Relaxed structures from a DFT study of interstitial Cl in PbTiO3 (P4mm)

They can include metastable forms and reference structures, such as a clean host or a free molecule. Learned potentials proposed many of the starting structures, and made any amorphous part.

A periodic cell (ClO36Pb12Ti12, charge -1), relaxed in r2SCAN:
61
Lattice="7.6846 -3.8423 4.4826 3.8423 7.6846 -4.4826 -3.8423 7.6846 4.4826" pbc="T T T"
Pb 3.75 7.769 -4.375
O 3.816 5.846 -2.765
Ti 5.755 5.855 -2.436
O 1.799 9.796 -0.672
O 1.813 5.768 -0.607
O 5.751 5.893 -0.617
O 1.767 2.335 -0.499
Pb 3.59 3.832 -0.173
Pb 3.711 7.939 -0.073
Pb 7.803 3.854 -0.037
Pb 3.739 11.616 -0.008
Pb 0.048 11.687 0.073
Ti 5.696 5.854 1.323
O 5.739 3.95 1.416
O 3.795 5.902 1.431
O 7.651 5.878 1.411
O 5.744 7.825 1.389
O 3.785 2.003 1.52
O 7.655 2.032 1.564
O 1.888 7.794 1.559
O 3.785 9.668 1.604
O 5.796 0.036 1.679
O 1.889 0.059 1.653
O -0.066 2.009 1.665
O 9.477 3.935 1.719
O 1.887 3.969 1.652
O -0.058 5.921 1.725
O 1.874 11.575 1.743
O -0.084 9.627 1.838
Ti 5.713 2.029 1.89
Ti 1.864 2.021 1.993
Ti 1.889 5.873 2.033
Ti 9.511 5.929 2.026
Ti 5.728 9.672 2.018
Ti 9.555 1.934 2.094
Ti 1.844 9.659 2.143
O -2.007 7.752 3.251
O 5.705 2.033 3.634
Cl 5.769 5.911 3.692
O 5.79 -1.851 3.849
O 1.907 2.01 3.759
O 1.98 5.881 3.79
O 5.722 9.603 3.782
O 1.939 9.596 3.901
O -1.927 5.496 4
Pb 3.976 0.245 4.444
Pb 7.708 3.816 4.36
Pb 3.727 3.868 4.384
Pb 7.609 0.093 4.486
Pb 0.002 7.685 4.523
Pb 3.803 7.789 4.559
O 5.752 3.876 5.515
O 5.705 0.121 6.092
O 3.85 2.051 6.127
O 1.881 3.899 6.115
O 3.845 5.736 6.143
O -0.022 5.803 6.148
O 5.691 7.79 6.163
Ti 1.942 5.816 6.569
Ti 5.734 2.244 6.691
Ti 5.705 5.547 6.705

A periodic cell (ClO36Pb12Ti12, charge +3), relaxed in HSE06:
61
Lattice="7.6846 -3.8423 4.4826 3.8423 7.6846 -4.4826 -3.8423 7.6846 4.4826" pbc="T T T"
Pb 3.796 7.657 -4.402
O 3.839 5.743 -2.822
Ti 5.757 5.851 -2.402
O 1.973 5.938 -0.671
O 5.762 5.87 -0.676
O 1.999 9.527 -0.591
O 1.916 1.944 -0.468
Cl 5.585 9.338 -0.43
Pb 3.984 3.962 -0.132
Pb 7.679 3.848 0.111
Pb 3.588 7.503 0.085
Pb -0.057 7.677 0.144
Pb 7.745 7.492 0.225
Pb 0.039 11.535 0.188
Pb 3.785 11.572 0.195
O 1.901 3.925 1.286
O 3.873 1.893 1.394
O 1.957 0.013 1.531
Ti 1.996 2.059 1.526
O 5.718 3.852 1.538
O 0.037 1.992 1.58
O 3.841 5.742 1.577
O 5.775 -0.016 1.725
O 7.652 1.962 1.744
O 9.657 3.861 1.657
O -0.035 5.741 1.725
O 1.922 7.651 1.69
O 1.889 11.502 1.711
O 7.66 5.687 1.804
O -0.051 9.56 1.754
O 3.865 9.626 1.881
O 5.795 7.616 2.01
Ti 5.702 1.996 2.087
Ti 9.566 1.965 2.075
Ti 1.924 5.729 2.113
Ti -1.901 5.677 2.24
Ti 5.674 5.685 2.201
Ti 9.628 5.726 2.173
Ti 1.978 9.599 2.183
Ti -1.865 9.67 2.247
Ti 5.717 9.493 2.313
O 2.635 2.893 3.443
O 5.499 2.21 3.808
O 2.041 5.672 3.822
O 5.721 -1.918 3.887
O 5.366 5.308 3.907
O 1.949 9.56 3.894
O -1.925 5.636 3.959
O 5.771 9.611 4.039
Pb 7.567 0.078 4.534
Pb 0.102 7.616 4.528
Pb 3.803 7.659 4.632
Pb 3.966 3.831 4.995
O 2.034 3.81 6.129
O 5.744 -0.018 6.218
O 3.847 1.938 6.178
O 0.029 5.716 6.168
O 3.87 5.698 6.189
O 5.731 3.82 6.276
O 5.73 7.651 6.266
Ti 1.89 5.777 6.649

A periodic cell (ClO36Pb12Ti12, charge +1), relaxed in HSE06:
61
Lattice="7.6846 -3.8423 4.4826 3.8423 7.6846 -4.4826 -3.8423 7.6846 4.4826" pbc="T T T"
Pb 3.702 7.517 -4.259
O 3.796 5.671 -2.674
Ti 5.741 5.723 -2.187
Ti 1.9 5.766 -2.189
Ti 1.946 9.575 -2.241
O 1.902 3.688 -2.032
Cl 1.899 1.669 -0.486
O 5.743 5.648 -0.463
O 1.918 5.83 -0.458
O 1.936 9.589 -0.516
Pb 0.248 11.591 -0.019
Pb 0.085 7.583 0.089
Pb -0.068 3.804 0.237
Pb 7.66 3.786 0.226
Pb 3.839 7.631 0.224
Pb 7.667 7.61 0.23
Pb 3.86 11.498 0.188
Pb 3.901 3.801 0.258
O -0.025 9.627 1.563
O -0.014 5.746 1.714
O 1.901 7.668 1.746
O 3.814 9.594 1.73
O 1.907 11.522 1.688
O 5.767 -0.048 1.757
O 7.682 1.843 1.776
O -0.02 1.852 1.835
O 1.895 3.783 1.821
O 5.761 3.781 1.81
O 9.559 3.788 1.83
O 3.846 5.719 1.804
O 7.667 5.712 1.796
O 5.754 7.623 1.814
O 1.909 -0.09 1.901
O 3.835 1.862 1.865
Ti 1.868 9.595 2.126
Ti 5.739 9.585 2.147
Ti 1.898 5.695 2.172
Ti 1.906 1.835 2.293
Ti 5.742 1.852 2.275
Ti 5.765 5.714 2.251
O -1.93 5.83 3.847
O 5.742 9.715 3.846
O 5.852 -2.015 3.92
O 1.868 5.744 3.902
O 1.839 9.612 3.86
O 5.778 1.816 3.994
O 1.898 1.87 4.025
O 5.754 5.647 4.004
Pb 3.746 3.737 4.545
Pb 3.566 7.749 4.466
Pb 0.023 7.493 4.729
O 5.743 7.727 5.521
O 3.84 5.767 6.045
O 5.747 3.828 6.057
Ti 5.74 5.744 6.058
O 3.835 1.882 6.181
O 1.946 3.826 6.152
O 5.74 -0.042 6.257
O 0.005 5.69 6.306
Ti 5.751 1.95 6.595
Ti 1.945 5.705 6.681

A periodic cell (ClO36Pb12Ti12, charge -1), relaxed in HSE06:
61
Lattice="7.6846 -3.8423 4.4826 3.8423 7.6846 -4.4826 -3.8423 7.6846 4.4826" pbc="T T T"
O 3.792 5.648 -2.632
Ti 1.886 5.489 -2.158
Ti 5.735 5.707 -2.193
Ti 1.936 9.524 -2.238
O 1.861 3.745 -1.409
O 5.735 5.613 -0.474
O 1.893 9.529 -0.502
Cl 1.864 1.445 -0.447
O 1.915 5.96 -0.428
Pb 0.203 11.574 -0.106
Pb -0.011 7.629 0.123
Pb 3.751 7.585 0.137
Pb 3.856 11.522 0.141
Pb 11.273 3.605 0.246
Pb 3.834 3.749 0.239
Pb 7.7 7.615 0.248
Pb -0.027 3.754 0.253
Pb 7.679 3.766 0.251
O -0.053 9.717 1.609
O 1.923 11.532 1.641
O -0.008 5.712 1.721
O 3.802 9.615 1.659
O 5.761 -0.059 1.764
O 7.683 1.79 1.759
O 5.782 3.749 1.838
O 1.9 3.76 1.787
O 9.527 3.791 1.783
O 3.827 5.717 1.758
O 7.659 5.715 1.775
O 5.745 7.634 1.791
O 1.876 7.691 1.758
O -0.014 1.818 1.894
O 3.844 1.839 1.862
O 1.936 -0.112 1.968
Ti 5.728 9.603 2.033
Ti 1.894 5.704 2.132
Ti 1.867 9.622 2.096
Ti 5.757 5.709 2.203
Ti 1.919 1.804 2.313
Ti 5.747 1.839 2.272
O 5.679 9.812 3.728
O 1.865 9.636 3.827
O 5.858 -2.058 3.897
O 1.877 5.737 3.861
O 5.749 5.661 3.929
O -1.899 5.836 3.872
O 5.791 1.794 3.992
O 1.92 1.875 4.038
Pb 3.685 7.778 4.399
Pb 3.908 3.847 4.603
Pb 0.082 7.46 4.706
O 5.779 7.802 5.308
O 5.751 3.773 6.074
O 1.984 3.864 6.08
O 3.886 5.849 6.058
O 3.838 1.861 6.183
O 5.709 -0.083 6.289
O 0.026 5.671 6.279
Ti 5.756 6.213 6.261
Ti 5.759 1.982 6.607
Ti 1.966 5.715 6.659

A periodic cell (ClO36Pb12Ti12, net moment 1 μB), relaxed in HSE06:
61
Lattice="7.6846 -3.8423 4.4826 3.8423 7.6846 -4.4826 -3.8423 7.6846 4.4826" pbc="T T T"
Pb 3.649 7.488 -4.244
O 3.797 5.665 -2.665
Ti 1.897 5.643 -2.163
Ti 5.741 5.718 -2.188
Ti 1.943 9.544 -2.237
O 1.916 3.708 -1.705
Cl 1.885 1.554 -0.479
O 5.736 5.632 -0.467
O 1.928 9.559 -0.51
O 1.924 5.892 -0.441
Pb 0.226 11.599 -0.051
Pb 0.024 7.62 0.114
Pb 7.677 3.777 0.246
Pb 3.811 7.617 0.197
Pb 3.858 11.513 0.161
Pb -0.057 3.779 0.255
Pb 3.883 3.772 0.254
Pb 7.689 7.614 0.25
O -0.027 9.653 1.568
O -0.009 5.729 1.713
O 3.81 9.603 1.696
O 1.916 11.528 1.667
O 5.764 -0.054 1.772
O 7.679 1.819 1.775
O 1.896 3.772 1.802
O 5.763 3.766 1.832
O 9.546 3.777 1.803
O 3.839 5.716 1.791
O 7.66 5.711 1.801
O 5.748 7.627 1.817
O 1.896 7.677 1.755
O 1.924 -0.097 1.933
O -0.015 1.835 1.858
O 3.839 1.852 1.864
Ti 1.873 9.609 2.111
Ti 5.736 9.601 2.095
Ti 1.897 5.699 2.155
Ti 5.76 5.716 2.245
Ti 1.916 1.822 2.308
Ti 5.745 1.843 2.283
O 1.843 9.634 3.844
O 5.709 9.783 3.789
O 5.848 -2.04 3.916
O 1.865 5.735 3.883
O -1.905 5.849 3.854
O 5.78 1.803 4.002
O 1.905 1.868 4.036
O 5.75 5.644 3.989
Pb 3.619 7.767 4.452
Pb 3.833 3.799 4.582
Pb 0.055 7.473 4.718
O 5.754 7.731 5.338
O 1.958 3.845 6.116
O 5.751 3.815 6.058
O 3.85 5.793 6.051
Ti 5.753 5.983 6.14
O 3.838 1.871 6.188
O 5.736 -0.066 6.263
O 0.014 5.681 6.293
Ti 5.758 1.996 6.595
Ti 1.951 5.708 6.676

A periodic cell (ClO36Pb12Ti12, charge +2, net moment 1 μB), relaxed in HSE06:
61
Lattice="7.6846 -3.8423 4.4826 3.8423 7.6846 -4.4826 -3.8423 7.6846 4.4826" pbc="T T T"
O 3.836 5.736 -2.834
Ti 5.741 5.801 -2.403
O 5.764 5.839 -0.672
O 2.043 9.586 -0.667
O 1.949 5.842 -0.62
O 1.964 1.948 -0.506
Pb 3.945 3.953 0.049
Pb 7.803 7.397 0.086
Pb 7.653 3.789 0.15
Pb 3.762 7.642 0.159
Pb 0.063 7.667 0.16
Pb 0.018 11.516 0.151
Pb 3.753 11.557 0.151
O -0.071 1.928 1.326
O 1.901 -0.012 1.48
Ti 1.865 1.911 1.451
O 1.897 3.857 1.504
O 3.795 1.925 1.585
O 5.741 0.012 1.703
O 7.661 1.922 1.744
O 9.627 3.828 1.665
O 5.74 3.859 1.656
O 3.853 5.726 1.693
O 7.682 5.722 1.741
O -0.011 5.767 1.679
O 1.92 7.665 1.727
O 0.014 9.606 1.739
O 3.865 9.584 1.731
O 1.922 11.518 1.696
O 5.762 7.652 1.835
Ti 9.594 1.945 2.135
Ti 5.68 1.953 2.131
Ti 1.931 5.696 2.13
Ti 9.646 5.731 2.092
Ti 5.756 5.791 2.181
Ti 1.977 9.598 2.181
Ti -1.826 9.676 2.213
Ti 5.755 9.584 2.29
O 1.224 1.891 3.319
O 5.655 -1.883 3.911
O 5.622 2.028 3.862
O 1.999 5.619 3.865
O -1.88 5.658 3.895
O 5.691 5.678 3.946
O 1.979 9.604 3.902
O 5.718 9.548 4.029
Cl 2.485 2.064 4.281
Pb 7.578 0.15 4.508
Pb 7.567 11.412 4.464
Pb 0.125 7.588 4.553
Pb 4.117 4.152 4.736
Pb 3.807 7.75 4.671
O 5.759 0.003 6.146
O 5.786 3.884 6.221
O -0.006 5.798 6.154
O 3.87 5.773 6.248
O 5.77 7.662 6.239
O 3.838 1.981 6.343
O 1.886 3.86 6.424
Ti 5.726 1.884 6.655
Ti 1.876 5.708 6.666

A periodic cell (ClO36Pb12Ti12, charge +3), relaxed in DD-RSH-CAM:
61
Lattice="7.6846 -3.8423 4.4826 3.8423 7.6846 -4.4826 -3.8423 7.6846 4.4826" pbc="T T T"
Pb 3.785 7.654 -4.392
O 3.837 5.747 -2.829
Ti 5.76 5.852 -2.418
O 1.979 5.939 -0.674
O 5.757 5.859 -0.703
O 2.001 9.525 -0.606
O 1.919 1.949 -0.448
Cl 5.601 9.353 -0.433
Pb 3.998 3.967 -0.118
Pb 7.68 3.846 0.128
Pb 3.587 7.509 0.074
Pb 7.724 7.488 0.243
Pb -0.069 7.683 0.173
Pb 0.041 11.54 0.206
Pb 3.784 11.573 0.202
O 1.897 3.916 1.316
O 3.879 1.899 1.384
O 1.96 0.019 1.532
Ti 2.002 2.053 1.508
O 5.72 3.857 1.54
O 0.04 1.983 1.573
O 3.841 5.746 1.572
O 5.775 -0.016 1.717
O 7.655 1.961 1.736
O 9.656 3.854 1.66
O -0.043 5.752 1.728
O 1.926 7.651 1.679
O 1.89 11.501 1.702
O 7.661 5.69 1.801
O -0.064 9.562 1.776
O 3.866 9.631 1.876
O 5.793 7.61 2.01
Ti 5.702 2 2.087
Ti 9.567 1.962 2.085
Ti 1.922 5.723 2.105
Ti -1.909 5.678 2.239
Ti 5.661 5.68 2.205
Ti 9.629 5.723 2.17
Ti 1.982 9.595 2.176
Ti 5.715 9.484 2.299
Ti -1.873 9.672 2.263
O 2.691 2.865 3.453
O 5.51 2.209 3.793
O 2.046 5.665 3.8
O 5.713 -1.912 3.875
O 5.327 5.284 3.895
O -1.932 5.631 3.948
O 1.952 9.566 3.877
O 5.772 9.614 4.016
Pb 0.112 7.619 4.542
Pb 7.563 0.074 4.565
Pb 3.802 7.665 4.652
Pb 3.963 3.839 5.005
O 2.049 3.822 6.12
O 5.738 -0.019 6.222
O 3.852 1.953 6.175
O 0.033 5.717 6.164
O 3.874 5.697 6.19
O 5.711 3.824 6.265
O 5.73 7.648 6.283
Ti 1.895 5.78 6.649

A periodic cell (ClO36Pb12Ti12, charge +2, net moment 1 μB), relaxed in DD-RSH-CAM:
61
Lattice="7.6846 -3.8423 4.4826 3.8423 7.6846 -4.4826 -3.8423 7.6846 4.4826" pbc="T T T"
O 3.837 5.738 -2.846
Ti 5.742 5.803 -2.416
O 5.765 5.842 -0.701
O 2.053 9.578 -0.686
O 1.953 5.858 -0.635
O 1.964 1.951 -0.504
Pb 3.947 3.959 0.052
Pb 7.795 7.385 0.11
Pb 7.649 3.79 0.162
Pb 3.762 7.646 0.166
Pb 0.061 7.662 0.178
Pb 0.019 11.518 0.171
Pb 3.753 11.56 0.162
O -0.07 1.927 1.328
Ti 1.868 1.914 1.446
O 1.909 -0.013 1.474
O 1.9 3.866 1.48
O 3.796 1.925 1.579
O 5.737 3.855 1.647
O 5.74 0.01 1.707
O 7.663 1.926 1.737
O 9.625 3.83 1.657
O 3.856 5.728 1.673
O 7.675 5.718 1.746
O -0.011 5.767 1.679
O 1.928 7.668 1.718
O 3.871 9.59 1.736
O 1.919 11.515 1.684
O 0.01 9.604 1.757
O 5.764 7.645 1.859
Ti 5.678 1.956 2.132
Ti 9.596 1.952 2.133
Ti 1.937 5.695 2.119
Ti 9.644 5.731 2.086
Ti 5.746 5.779 2.183
Ti 1.981 9.598 2.18
Ti -1.821 9.681 2.228
Ti 5.761 9.58 2.291
O 1.236 1.92 3.286
O 5.626 2.041 3.846
O 2.019 5.608 3.837
O 5.647 -1.882 3.908
O -1.887 5.65 3.892
O 5.652 5.637 3.934
O 1.988 9.599 3.888
O 5.724 9.556 4.019
Cl 2.473 2.074 4.269
Pb 7.576 0.142 4.527
Pb 7.563 11.421 4.479
Pb 0.127 7.591 4.572
Pb 3.807 7.753 4.69
Pb 4.097 4.14 4.789
O 5.758 0.002 6.151
O 5.776 3.886 6.234
O -0.001 5.795 6.156
O 3.843 1.976 6.335
O 3.871 5.771 6.258
O 5.774 7.662 6.255
O 1.902 3.867 6.418
Ti 5.728 1.873 6.664
Ti 1.871 5.713 6.675

A periodic cell (ClO36Pb12Ti12, charge +1), relaxed in DD-RSH-CAM:
61
Lattice="7.6846 -3.8423 4.4826 3.8423 7.6846 -4.4826 -3.8423 7.6846 4.4826" pbc="T T T"
Pb 3.698 7.517 -4.247
O 3.796 5.674 -2.671
Ti 5.742 5.724 -2.188
Ti 1.899 5.758 -2.19
Ti 1.944 9.571 -2.239
O 1.902 3.686 -2.045
Cl 1.898 1.671 -0.494
O 5.745 5.647 -0.477
O 1.914 5.83 -0.472
O 1.933 9.592 -0.526
Pb 0.25 11.595 -0.002
Pb 0.089 7.577 0.102
Pb 7.658 3.789 0.245
Pb 3.841 7.626 0.237
Pb 7.665 7.606 0.248
Pb 3.86 11.497 0.202
Pb -0.071 3.804 0.254
Pb 3.906 3.805 0.275
O -0.026 9.627 1.557
O -0.014 5.745 1.713
O 1.903 7.666 1.738
O 3.815 9.592 1.723
O 1.908 11.523 1.689
O 5.766 -0.046 1.756
O 7.679 1.846 1.781
O -0.023 1.853 1.837
O 1.897 3.785 1.823
O 5.759 3.784 1.818
O 9.561 3.783 1.83
O 3.849 5.718 1.809
O 7.664 5.711 1.806
O 5.754 7.62 1.817
O 1.91 -0.091 1.898
O 3.836 1.865 1.866
Ti 1.869 9.594 2.119
Ti 5.739 9.585 2.146
Ti 1.898 5.696 2.173
Ti 1.905 1.835 2.292
Ti 5.74 1.852 2.28
Ti 5.764 5.715 2.264
O -1.935 5.829 3.824
O 1.844 9.609 3.839
O 5.743 9.714 3.832
O 5.856 -2.017 3.9
O 1.869 5.749 3.889
O 5.776 1.816 3.987
O 1.899 1.871 4.012
O 5.754 5.65 4.008
Pb 3.565 7.754 4.483
Pb 3.742 3.736 4.56
Pb 0.019 7.493 4.744
O 5.743 7.722 5.52
Ti 5.742 5.746 6.048
O 3.844 5.768 6.041
O 5.748 3.834 6.054
O 3.834 1.883 6.177
O 1.943 3.826 6.15
O 5.741 -0.044 6.255
O 0.007 5.693 6.302
Ti 5.751 1.951 6.587
Ti 1.949 5.705 6.674

A periodic cell (ClO36Pb12Ti12, charge -1), relaxed in DD-RSH-CAM:
61
Lattice="7.6846 -3.8423 4.4826 3.8423 7.6846 -4.4826 -3.8423 7.6846 4.4826" pbc="T T T"
O 3.788 5.648 -2.623
Ti 5.734 5.706 -2.191
Ti 1.935 9.53 -2.224
Ti 1.889 5.493 -2.144
O 1.871 3.761 -1.421
O 5.739 5.612 -0.485
O 1.893 9.542 -0.502
Cl 1.857 1.434 -0.449
O 1.915 5.971 -0.435
Pb 0.2 11.576 -0.089
Pb -0.021 7.632 0.149
Pb 3.742 7.59 0.157
Pb 3.861 11.517 0.16
Pb 11.27 3.605 0.253
Pb -0.025 3.746 0.268
Pb 3.841 3.741 0.259
Pb 7.684 3.766 0.276
Pb 7.695 7.614 0.265
O -0.061 9.732 1.607
O 1.927 11.536 1.645
O -0.006 5.703 1.721
O 1.875 7.693 1.749
O 3.805 9.619 1.66
O 5.756 -0.059 1.759
O 7.688 1.789 1.772
O 5.782 3.749 1.841
O 1.903 3.762 1.782
O 9.533 3.808 1.776
O 3.827 5.718 1.756
O 7.657 5.712 1.779
O 5.745 7.633 1.783
O -0.016 1.823 1.903
O 3.845 1.833 1.868
O 1.932 -0.113 1.97
Ti 5.734 9.601 2.02
Ti 1.892 5.704 2.127
Ti 1.867 9.626 2.087
Ti 5.755 5.714 2.202
Ti 1.918 1.804 2.311
Ti 5.748 1.833 2.272
O 5.688 9.797 3.705
O 1.874 5.745 3.845
O 1.866 9.633 3.801
O 5.861 -2.059 3.878
O 5.743 5.665 3.914
O -1.901 5.817 3.857
O 5.789 1.789 3.978
O 1.918 1.872 4.023
Pb 3.685 7.787 4.405
Pb 3.922 3.845 4.626
Pb 0.072 7.458 4.711
O 5.773 7.803 5.314
O 5.753 3.738 6.057
O 1.985 3.865 6.08
O 3.889 5.857 6.055
O 3.835 1.852 6.171
O 5.708 -0.09 6.281
O 0.027 5.677 6.273
Ti 5.753 6.236 6.267
Ti 5.757 1.964 6.607
Ti 1.969 5.715 6.656

A periodic cell (ClO36Pb12Ti12, net moment 1 μB), relaxed in DD-RSH-CAM:
61
Lattice="7.6846 -3.8423 4.4826 3.8423 7.6846 -4.4826 -3.8423 7.6846 4.4826" pbc="T T T"
Pb 3.645 7.489 -4.235
O 3.797 5.669 -2.662
Ti 1.897 5.64 -2.16
Ti 5.742 5.72 -2.189
Ti 1.941 9.542 -2.234
O 1.915 3.707 -1.721
Cl 1.883 1.559 -0.485
O 5.738 5.631 -0.481
O 1.922 5.889 -0.451
O 1.925 9.561 -0.52
Pb 0.223 11.603 -0.03
Pb 0.023 7.616 0.129
Pb 3.811 7.612 0.212
Pb 3.861 11.512 0.177
Pb -0.059 3.779 0.274
Pb 3.889 3.774 0.274
Pb 7.678 3.779 0.262
Pb 7.686 7.612 0.267
O -0.029 9.656 1.563
O -0.009 5.729 1.712
O 1.897 7.677 1.744
O 3.812 9.602 1.692
O 1.917 11.53 1.67
O 5.762 -0.051 1.772
O 7.678 1.823 1.783
O 1.896 3.774 1.807
O 5.761 3.767 1.834
O 9.549 3.775 1.801
O 3.841 5.716 1.796
O 7.659 5.709 1.809
O 5.751 7.624 1.818
O 1.924 -0.098 1.929
O -0.019 1.837 1.86
O 3.84 1.855 1.867
Ti 1.874 9.609 2.103
Ti 5.737 9.601 2.092
Ti 1.896 5.701 2.156
Ti 1.913 1.821 2.308
Ti 5.743 1.842 2.288
Ti 5.759 5.715 2.253
O -1.908 5.847 3.833
O 1.847 9.633 3.822
O 5.714 9.779 3.774
O 5.852 -2.041 3.896
O 1.864 5.741 3.87
O 5.778 1.801 3.995
O 1.903 1.868 4.025
O 5.749 5.642 3.986
Pb 3.623 7.774 4.47
Pb 3.833 3.799 4.598
Pb 0.051 7.473 4.733
O 5.753 7.721 5.335
O 3.854 5.795 6.048
O 1.956 3.846 6.117
O 5.751 3.811 6.052
Ti 5.754 5.986 6.129
O 3.838 1.872 6.184
O 5.737 -0.07 6.258
O 0.016 5.685 6.289
Ti 5.758 1.992 6.589
Ti 1.954 5.71 6.669
